Relaxed structures: TaNbN2

In TaNbN2, every N atom was replaced by C or P. Each began in the structure of TaNbN2, and the atoms and the lattice relaxed within its symmetry.

TaNbC2 (P-6m2), held on the lattice of TaNbN2, relaxed in PBEsol (VASP):
{"group": "P-6m2", "cell": {"a": 2.93, "c": 5.731}, "sites": [["C", "2i", "2/3", "1/3", 0.2496], ["Nb", "1b", 0, 0, 0.5], ["Ta", "1a", 0, 0, 0]]}
